Relaxed structures: Mg3PdAu5Zn3

A uniaxial stress strained Mg3PdAu5Zn3 along [100]. Positive strain is tensile. Indices refer to the conventional cell of the ordered crystal (Imm2). On the cubic axes of the simpler crystal in which Au and Pd aren't told apart, [100] is of the type <110>. The atoms and the rest of the lattice relaxed, so that the only stress is the imposed one.

Mg3PdAu5Zn3 (Imm2), relaxed in r2SCAN:
{"group": "Imm2", "cell": {"a": 4.47, "b": 13.41, "c": 6.462}, "sites": [["Au", "2b", 0, 0.5, 0.7506], ["Au", "4d", 0, 0.1649, 0.7503], ["Au", "4d", 0, 0.1691, 0.2495], ["Mg", "2a", 0, 0, 0.9979], ["Mg", "4d", 0, 0.3356, 0.0014], ["Pd", "2b", 0, 0.5, 0.2501], ["Zn", "2a", 0, 0, 0.5065], ["Zn", "4d", 0, 0.3367, 0.4963]]}

Mg3PdAu5Zn3 (Imm2), +0.5% uniaxial strain along [100], relaxed in r2SCAN:
{"group": "Imm2", "cell": {"a": 4.492, "b": 13.435, "c": 6.425}, "sites": [["Au", "2b", 0, 0.5, 0.7503], ["Au", "4d", 0, 0.165, 0.75], ["Au", "4d", 0, 0.1691, 0.2499], ["Mg", "2a", 0, 0, 0.9979], ["Mg", "4d", 0, 0.3356, 0.0014], ["Pd", "2b", 0, 0.5, 0.2503], ["Zn", "2a", 0, 0, 0.5064], ["Zn", "4d", 0, 0.3368, 0.4963]]}

Mg3PdAu5Zn3 (Imm2), +0.5% uniaxial strain along [100], relaxed in PBEsol:
{"group": "Imm2", "cell": {"a": 4.466, "b": 13.358, "c": 6.396}, "sites": [["Au", "2b", 0, 0.5, 0.2499], ["Au", "4d", 0, 0.1656, 0.25], ["Au", "4d", 0, 0.1686, 0.7501], ["Mg", "2a", 0, 0, 0.0029], ["Mg", "4d", 0, 0.3357, 0.9983], ["Pd", "2b", 0, 0.5, 0.7496], ["Zn", "2a", 0, 0, 0.4937], ["Zn", "4d", 0, 0.3365, 0.5036]]}

Mg3PdAu5Zn3 (Imm2), +0.5% uniaxial strain along [100], relaxed in HSE06:
{"group": "Imm2", "cell": {"a": 4.517, "b": 13.492, "c": 6.465}, "sites": [["Au", "2b", 0, 0.5, 0.7491], ["Au", "4d", 0, 0.1665, 0.7502], ["Au", "4d", 0, 0.1686, 0.2498], ["Mg", "2a", 0, 0, 0.9954], ["Mg", "4d", 0, 0.3364, 0.0026], ["Pd", "2b", 0, 0.5, 0.2508], ["Zn", "2a", 0, 0, 0.5068], ["Zn", "4d", 0, 0.3366, 0.4962]]}

Mg3PdAu5Zn3 (Imm2), +1% uniaxial strain along [100], relaxed in r2SCAN:
{"group": "Imm2", "cell": {"a": 4.515, "b": 13.473, "c": 6.38}, "sites": [["Au", "2b", 0, 0.5, 0.2498], ["Au", "4d", 0, 0.165, 0.2503], ["Au", "4d", 0, 0.169, 0.7498], ["Mg", "2a", 0, 0, 0.002], ["Mg", "4d", 0, 0.3356, 0.9986], ["Pd", "2b", 0, 0.5, 0.7496], ["Zn", "2a", 0, 0, 0.4938], ["Zn", "4d", 0, 0.3369, 0.5037]]}

Mg3PdAu5Zn3 (Imm2), +1% uniaxial strain along [100], relaxed in PBEsol:
{"group": "Imm2", "cell": {"a": 4.488, "b": 13.402, "c": 6.347}, "sites": [["Au", "2b", 0, 0.5, 0.25], ["Au", "4d", 0, 0.1656, 0.2503], ["Au", "4d", 0, 0.1685, 0.7499], ["Mg", "2a", 0, 0, 0.0028], ["Mg", "4d", 0, 0.3356, 0.9982], ["Pd", "2b", 0, 0.5, 0.7495], ["Zn", "2a", 0, 0, 0.4938], ["Zn", "4d", 0, 0.3366, 0.5036]]}

Mg3PdAu5Zn3 (Imm2), +1% uniaxial strain along [100], relaxed in HSE06:
{"group": "Imm2", "cell": {"a": 4.54, "b": 13.526, "c": 6.423}, "sites": [["Au", "2b", 0, 0.5, 0.749], ["Au", "4d", 0, 0.1664, 0.75], ["Au", "4d", 0, 0.1686, 0.2501], ["Mg", "2a", 0, 0, 0.9955], ["Mg", "4d", 0, 0.3365, 0.0026], ["Pd", "2b", 0, 0.5, 0.251], ["Zn", "2a", 0, 0, 0.5066], ["Zn", "4d", 0, 0.3367, 0.4963]]}

Mg3PdAu5Zn3 (Imm2), +1.5% uniaxial strain along [100], relaxed in r2SCAN:
{"group": "Imm2", "cell": {"a": 4.537, "b": 13.503, "c": 6.342}, "sites": [["Au", "2b", 0, 0.5, 0.75], ["Au", "4d", 0, 0.165, 0.7494], ["Au", "4d", 0, 0.1689, 0.2505], ["Mg", "2a", 0, 0, 0.998], ["Mg", "4d", 0, 0.3356, 0.0015], ["Pd", "2b", 0, 0.5, 0.2506], ["Zn", "2a", 0, 0, 0.5062], ["Zn", "4d", 0, 0.3369, 0.4962]]}

Mg3PdAu5Zn3 (Imm2), +1.5% uniaxial strain along [100], relaxed in PBEsol:
{"group": "Imm2", "cell": {"a": 4.51, "b": 13.443, "c": 6.302}, "sites": [["Au", "2b", 0, 0.5, 0.2501], ["Au", "4d", 0, 0.1656, 0.2505], ["Au", "4d", 0, 0.1684, 0.7496], ["Mg", "2a", 0, 0, 0.0028], ["Mg", "4d", 0, 0.3356, 0.9982], ["Pd", "2b", 0, 0.5, 0.7494], ["Zn", "2a", 0, 0, 0.4939], ["Zn", "4d", 0, 0.3367, 0.5036]]}

Mg3PdAu5Zn3 (Imm2), +1.5% uniaxial strain along [100], relaxed in HSE06:
{"group": "Imm2", "cell": {"a": 4.562, "b": 13.579, "c": 6.37}, "sites": [["Au", "2b", 0, 0.5, 0.7489], ["Au", "4d", 0, 0.1664, 0.7498], ["Au", "4d", 0, 0.1686, 0.2503], ["Mg", "2a", 0, 0, 0.9956], ["Mg", "4d", 0, 0.3365, 0.0026], ["Pd", "2b", 0, 0.5, 0.2511], ["Zn", "2a", 0, 0, 0.5065], ["Zn", "4d", 0, 0.3368, 0.4963]]}

Mg3PdAu5Zn3 (Imm2), +1.5% uniaxial strain along [100], other dimensions held, relaxed in r2SCAN:
{"group": "Imm2", "cell": {"a": 4.537, "b": 13.41, "c": 6.462}, "sites": [["Au", "2b", 0, 0.5, 0.7491], ["Au", "4d", 0, 0.165, 0.7491], ["Au", "4d", 0, 0.169, 0.251], ["Mg", "2a", 0, 0, 0.998], ["Mg", "4d", 0, 0.3356, 0.0015], ["Pd", "2b", 0, 0.5, 0.2512], ["Zn", "2a", 0, 0, 0.5065], ["Zn", "4d", 0, 0.3368, 0.496]]}

Mg3PdAu5Zn3 (Imm2), +1.5% uniaxial strain along [100], other dimensions held, relaxed in PBEsol:
{"group": "Imm2", "cell": {"a": 4.51, "b": 13.329, "c": 6.435}, "sites": [["Au", "2b", 0, 0.5, 0.2511], ["Au", "4d", 0, 0.1657, 0.2509], ["Au", "4d", 0, 0.1685, 0.749], ["Mg", "2a", 0, 0, 0.0029], ["Mg", "4d", 0, 0.3356, 0.9981], ["Pd", "2b", 0, 0.5, 0.7487], ["Zn", "2a", 0, 0, 0.4936], ["Zn", "4d", 0, 0.3365, 0.5039]]}

Mg3PdAu5Zn3 (Imm2), +1.5% uniaxial strain along [100], other dimensions held, relaxed in HSE06:
{"group": "Imm2", "cell": {"a": 4.562, "b": 13.478, "c": 6.492}, "sites": [["Au", "2b", 0, 0.5, 0.7481], ["Au", "4d", 0, 0.1665, 0.7495], ["Au", "4d", 0, 0.1686, 0.2508], ["Mg", "2a", 0, 0, 0.9954], ["Mg", "4d", 0, 0.3364, 0.0028], ["Pd", "2b", 0, 0.5, 0.2516], ["Zn", "2a", 0, 0, 0.5069], ["Zn", "4d", 0, 0.3366, 0.496]]}
